Relaxed structures: SiGe

Films of SiGe with (010) faces were cut to different thicknesses. Hydrogen caps every broken bond. Indices refer to the conventional cell of the ordered crystal (P21/m). On the cubic axes of the simpler crystal in which Si and Ge aren't told apart, (010) is of the type {110}. The in-plane lattice was held at the bulk's, and all atoms relaxed.

SiGe (P21/m), relaxed in HSE06:
{"group": "P2_1/m", "cell": {"a": 6.799, "b": 3.928, "c": 9.621, "beta": 90.02}, "sites": [["Ge", "2e", 0.0836, 0.25, 0.0444], ["Ge", "2e", 0.25, 0.75, 0.6233], ["Ge", "2e", 0.417, 0.25, 0.9549], ["Si", "2e", 0.0867, 0.25, 0.2941], ["Si", "2e", 0.25, 0.75, 0.3726], ["Si", "2e", 0.42, 0.25, 0.7057]]}

SiGe (P21/m), relaxed in r2SCAN:
{"group": "P2_1/m", "cell": {"a": 6.794, "b": 3.925, "c": 9.612, "beta": 90.02}, "sites": [["Ge", "2e", 0.0836, 0.25, 0.0444], ["Ge", "2e", 0.25, 0.75, 0.6234], ["Ge", "2e", 0.417, 0.25, 0.955], ["Si", "2e", 0.0866, 0.25, 0.2939], ["Si", "2e", 0.25, 0.75, 0.3727], ["Si", "2e", 0.4198, 0.25, 0.7059]]}

The (010) surface of SiGe (P21/m), 3.9 Å film, hydrogen-capped, relaxed in HSE06:
24
Lattice="9.621 0.0041 0 -0.0053 6.799 0 0 0 17.5049" pbc="T T F"
H 0.074 0.19 6.526
H 9.52 3.212 6.528
H 3.119 0.995 6.602
H 6.495 2.408 6.562
H 3.322 4.599 6.556
H 6.289 5.564 6.583
Si 3.6 1.713 7.82
Ge 5.99 1.691 7.827
Si 2.808 3.918 7.781
Ge 0.425 3.96 7.763
Si 6.804 6.246 7.807
Ge 9.187 6.236 7.767
Ge 0.428 0.567 9.737
Si 2.812 0.557 9.697
Ge 9.191 2.843 9.742
Si 6.807 2.885 9.724
Ge 3.626 5.112 9.677
Si 6.016 5.09 9.685
H 3.327 1.239 10.921
H 6.294 2.204 10.949
H 3.121 4.396 10.943
H 6.497 5.808 10.903
H 0.095 3.591 10.977
H 9.541 6.613 10.979

The (010) surface of SiGe (P21/m), 3.9 Å film, hydrogen-capped, relaxed in PBEsol:
24
Lattice="9.6025 0.0029 0 -0.0062 6.7856 0 0 0 17.5049" pbc="T T F"
H 0.083 0.2 6.525
H 9.493 3.194 6.527
H 3.321 4.604 6.55
H 3.106 0.981 6.594
H 6.491 2.412 6.561
H 6.268 5.542 6.576
Si 3.593 1.709 7.82
Ge 5.98 1.687 7.83
Si 2.803 3.912 7.782
Ge 0.422 3.952 7.766
Si 6.79 6.232 7.809
Ge 9.169 6.223 7.771
Ge 0.427 0.565 9.734
Si 2.807 0.557 9.696
Ge 9.174 2.836 9.738
Si 6.794 2.877 9.723
Ge 3.617 5.101 9.675
Si 6.004 5.08 9.685
H 3.328 1.246 10.928
H 3.105 4.376 10.944
H 6.49 5.807 10.911
H 6.275 2.185 10.955
H 0.104 3.594 10.977
H 9.513 6.588 10.98

The (010) surface of SiGe (P21/m), 3.9 Å film, hydrogen-capped, relaxed in r2SCAN:
24
Lattice="9.6125 0.0038 0 -0.0055 6.7935 0 0 0 17.5049" pbc="T T F"
H 0.078 0.185 6.534
H 9.51 3.214 6.536
H 3.119 0.991 6.603
H 6.49 2.406 6.571
H 3.316 4.6 6.558
H 6.284 5.561 6.585
Si 3.598 1.711 7.82
Ge 5.985 1.689 7.831
Si 2.805 3.916 7.781
Ge 0.424 3.959 7.768
Si 6.798 6.241 7.809
Ge 9.179 6.23 7.772
Ge 0.428 0.568 9.733
Si 2.809 0.556 9.696
Ge 9.183 2.838 9.737
Si 6.802 2.882 9.724
Ge 3.622 5.108 9.673
Si 6.009 5.086 9.685
H 3.323 1.237 10.92
H 6.291 2.197 10.947
H 3.117 4.391 10.934
H 6.488 5.806 10.902
H 0.097 3.583 10.969
H 9.529 6.612 10.971

The (010) surface of SiGe (P21/m), 5.9 Å film, hydrogen-capped, relaxed in HSE06:
30
Lattice="9.621 0.0041 0 -0.0053 6.799 0 0 0 19.4674" pbc="T T F"
H 0.046 0.208 6.504
H 6.493 2.39 6.543
H 9.56 3.212 6.505
H 3.106 1.013 6.614
H 3.363 4.615 6.58
H 6.266 5.548 6.613
Ge 0.444 3.974 7.743
Ge 9.181 6.24 7.748
Si 3.6 1.719 7.834
Ge 5.991 1.692 7.822
Si 2.83 3.937 7.799
Si 6.795 6.238 7.827
Ge 0.417 0.564 9.734
Si 2.817 0.583 9.734
Si 6.812 2.876 9.734
Ge 9.209 2.862 9.734
Ge 3.621 5.11 9.734
Si 6.031 5.1 9.734
Si 3.6 1.719 11.633
Ge 5.991 1.692 11.645
Si 6.795 6.238 11.64
Si 2.83 3.937 11.669
Ge 0.444 3.974 11.724
Ge 9.181 6.24 11.719
H 3.106 1.013 12.853
H 6.493 2.39 12.924
H 3.363 4.615 12.888
H 6.266 5.548 12.854
H 0.046 0.208 12.963
H 9.56 3.212 12.962

The (010) surface of SiGe (P21/m), 5.9 Å film, hydrogen-capped, relaxed in PBEsol:
30
Lattice="9.6025 0.0029 0 -0.0062 6.7856 0 0 0 19.4674" pbc="T T F"
H 0.053 0.219 6.506
H 6.487 2.393 6.543
H 9.533 3.193 6.508
H 3.093 0.999 6.607
H 3.364 4.619 6.576
H 6.245 5.526 6.607
Ge 0.443 3.966 7.748
Si 3.592 1.714 7.837
Ge 5.981 1.688 7.827
Si 2.825 3.93 7.802
Si 6.78 6.224 7.83
Ge 9.162 6.227 7.753
Ge 0.415 0.562 9.734
Si 2.811 0.581 9.734
Si 6.799 2.868 9.734
Ge 9.192 2.856 9.734
Ge 3.612 5.099 9.734
Si 6.018 5.088 9.734
Si 3.592 1.714 11.63
Ge 5.981 1.688 11.641
Si 6.78 6.224 11.637
Si 2.825 3.93 11.665
Ge 0.443 3.966 11.719
Ge 9.162 6.227 11.714
H 3.093 0.999 12.86
H 6.487 2.393 12.924
H 3.364 4.619 12.891
H 6.245 5.526 12.861
H 0.053 0.219 12.961
H 9.533 3.193 12.96

The (010) surface of SiGe (P21/m), 5.9 Å film, hydrogen-capped, relaxed in r2SCAN:
30
Lattice="9.6125 0.0038 0 -0.0055 6.7935 0 0 0 19.4674" pbc="T T F"
H 0.049 0.202 6.515
H 9.548 3.215 6.516
H 3.105 1.01 6.614
H 6.487 2.388 6.551
H 3.356 4.617 6.584
H 6.263 5.544 6.613
Si 3.597 1.717 7.835
Ge 5.987 1.69 7.826
Si 2.826 3.934 7.801
Ge 0.443 3.972 7.751
Si 6.79 6.233 7.828
Ge 9.172 6.234 7.756
Ge 0.417 0.565 9.734
Si 2.813 0.581 9.734
Si 6.806 2.872 9.734
Ge 9.2 2.857 9.734
Ge 3.616 5.105 9.734
Si 6.024 5.095 9.734
Si 3.597 1.717 11.633
Ge 5.987 1.69 11.642
Si 6.79 6.233 11.639
Si 2.826 3.934 11.666
Ge 0.443 3.972 11.716
Ge 9.172 6.234 11.712
H 3.105 1.01 12.853
H 6.487 2.388 12.916
H 3.356 4.617 12.884
H 6.263 5.544 12.855
H 0.049 0.202 12.953
H 9.548 3.215 12.951

The (010) surface of SiGe (P21/m), 7.8 Å film, hydrogen-capped, relaxed in HSE06:
36
Lattice="9.621 0.0041 0 -0.0053 6.799 0 0 0 21.4299" pbc="T T F"
H 0.023 0.201 6.484
H 6.491 2.379 6.548
H 9.57 3.205 6.484
H 3.088 1.001 6.632
H 3.367 4.606 6.581
H 6.25 5.533 6.632
Ge 0.441 3.969 7.726
Ge 9.174 6.231 7.733
Si 3.594 1.714 7.844
Ge 5.983 1.682 7.825
Si 2.828 3.932 7.8
Si 6.788 6.229 7.839
Ge 0.419 0.559 9.715
Si 6.799 2.864 9.74
Ge 9.197 2.85 9.713
Ge 3.615 5.102 9.742
Si 2.819 0.583 9.751
Si 6.029 5.096 9.755
Si 3.587 1.707 11.675
Ge 6.001 1.701 11.688
Si 2.817 3.939 11.69
Ge 0.419 3.953 11.717
Si 6.797 6.22 11.679
Ge 9.197 6.244 11.715
Si 2.828 0.574 13.591
Si 6.788 2.871 13.63
Ge 3.633 5.121 13.605
Si 6.022 5.089 13.586
Ge 0.442 0.573 13.697
Ge 9.174 2.834 13.703
H 3.366 1.27 14.798
H 6.249 2.197 14.849
H 6.527 5.802 14.798
H 0.046 3.598 14.946
H 3.125 4.424 14.882
H 9.593 6.602 14.946

The (010) surface of SiGe (P21/m), 7.8 Å film, hydrogen-capped, relaxed in PBEsol:
36
Lattice="9.6025 0.0029 0 -0.0062 6.7856 0 0 0 21.4299" pbc="T T F"
H 0.03 0.214 6.487
H 6.487 2.383 6.55
H 9.545 3.185 6.488
H 3.075 0.987 6.626
H 3.369 4.611 6.579
H 6.227 5.511 6.629
Ge 0.441 3.961 7.733
Ge 9.155 6.217 7.739
Si 3.586 1.71 7.847
Ge 5.972 1.678 7.831
Si 2.823 3.926 7.806
Si 6.773 6.215 7.845
Ge 0.418 0.558 9.717
Ge 9.179 2.845 9.715
Si 6.786 2.856 9.742
Ge 3.606 5.092 9.745
Si 2.813 0.582 9.752
Si 6.016 5.084 9.758
Si 3.58 1.704 11.672
Ge 5.99 1.696 11.685
Ge 0.417 3.944 11.715
Si 2.81 3.932 11.688
Si 6.783 6.207 11.678
Ge 9.179 6.231 11.713
Si 2.823 0.573 13.585
Si 6.773 2.862 13.624
Ge 3.624 5.11 13.599
Si 6.01 5.079 13.583
Ge 0.441 0.571 13.691
Ge 9.156 2.827 13.697
H 3.369 1.277 14.801
H 6.521 5.801 14.803
H 6.227 2.177 14.851
H 0.052 3.603 14.942
H 3.109 4.405 14.88
H 9.567 6.575 14.943

The (010) surface of SiGe (P21/m), 7.8 Å film, hydrogen-capped, relaxed in r2SCAN:
36
Lattice="9.6125 0.0038 0 -0.0055 6.7935 0 0 0 21.4299" pbc="T T F"
H 0.028 0.196 6.496
H 9.557 3.208 6.497
H 3.088 0.998 6.631
H 6.487 2.378 6.558
H 3.36 4.608 6.585
H 6.247 5.53 6.631
Ge 0.44 3.967 7.736
Ge 9.166 6.225 7.742
Si 3.591 1.712 7.844
Ge 5.978 1.68 7.83
Si 2.824 3.93 7.803
Si 6.783 6.225 7.841
Ge 0.419 0.56 9.718
Ge 9.188 2.847 9.716
Si 6.794 2.86 9.741
Ge 3.61 5.098 9.742
Si 2.816 0.582 9.751
Si 6.022 5.092 9.755
Si 3.585 1.706 11.675
Ge 5.997 1.699 11.688
Si 2.813 3.937 11.689
Ge 0.419 3.951 11.714
Si 6.791 6.216 11.679
Ge 9.188 6.237 11.712
Si 2.824 0.573 13.589
Si 6.783 2.867 13.627
Ge 3.629 5.117 13.6
Si 6.016 5.085 13.586
Ge 0.441 0.573 13.688
Ge 9.167 2.83 13.693
H 3.36 1.267 14.798
H 6.247 2.189 14.845
H 6.519 5.799 14.798
H 0.05 3.59 14.933
H 3.12 4.419 14.872
H 9.579 6.601 14.933
